Crystal record: CaRuBiO6 (P312)

This crystal was built from BaRuBiO6 (P312) by replacing Ba by Ca.

Structure relaxed by r2SCAN in the program VASP. Also run on that structure: MS1 (VASP). Relaxed separately: PBEsol (VASP) and the machine-learned potential MACE-MPA-0.

Computing times, on virtual CPUs of a shared Intel Xeon server
Method | k-points | One run
r2SCAN (VASP) | 6×6×5 | not given
r2SCAN (GPAW) | 6×6×5 | 3.2 min on 8 CPUs
PBEsol (VASP) | 6×6×5 | not given
MS1 (VASP) | 6×6×5 | not given
MACE-MPA-0 | n/a | under 1 s on 1 CPU
PBEsol+DMFT (w2dynamics) | 8×8×8 | not given
One run is the wall time to compute the 9-atom cell from scratch, at fixed geometry with those k-points, plus any analysis of its bands, orbitals and charges, which differs between methods. DMFT's k-points and times are for primitive cells, which can have fewer atoms, and one run covers its bands and all the iterations of its loop.

Spin-orbit coupling is left out of the properties listed below, though the crystal holds Bi. MS1 is a meta-GGA “made simple”, with one fitted parameter. MS1 typically makes a semiconductor's gap 0.6 eV too narrow. The density of states is a broadened average over interpolated bands, and can be 20% or more from the value at the Fermi level itself. The spins were started parallel, and another order may lie lower.

The crystal is trigonal (P312). Its primitive cell in fractional coordinates:
a, b, c = 5.374, 5.374, 4.974 Å; α, β, γ = 90°, 90°, 120°
O 0.3761 0.0236 0.7215
O 0.9764 0.3525 0.7215
O 0.6475 0.6239 0.7215
O 0.9764 0.6239 0.2785
O 0.6475 0.0236 0.2785
O 0.3761 0.3525 0.2785
Ru 0.6667 0.3333 0.5
Ca 0 0 0
Bi 0.3333 0.6667 0.5

Property | Method and value
Band gap (eV) | r2SCAN gives 0.18, PBEsol gives 0.00, MS1 gives 0.07
Formation energy (eV/atom) | r2SCAN gives −1.586, MACE-MPA-0 gives −1.576
Spin moment per atom (μB) | r2SCAN gives 0.33, PBEsol gives 0.11, MS1 gives 0.33
Volume per atom (Å³) | r2SCAN gives 13.82, MACE-MPA-0 gives 14.41
Bulk modulus (GPa) | MACE-MPA-0 gives 76
Density of states at E_F (states/eV per atom) | PBEsol gives 0.39

The r2SCAN gap is so narrow that the bands may be crossed or inverted. The hybrid HSE06 in the program VASP has no result, as its spin state isn't that of the method which corrects for its k-mesh. Dynamical mean-field theory (PBEsol+DMFT in w2dynamics; U = 4.8 eV and J = 0.62 eV on Ru d; a static U of 8 eV on O p) describes the paramagnet at 600 K. Such results depend on U and J, and a gap is typically 0.6 eV off. The paramagnet is an insulator, whose states are 48% Ru d just below the gap and 65% just above. It has a gap of about 0.5 eV and unscreened d moments of up to 2.2 μB.

At 0 K, MACE-MPA-0 finds no imaginary vibration in a supercell of 72 atoms.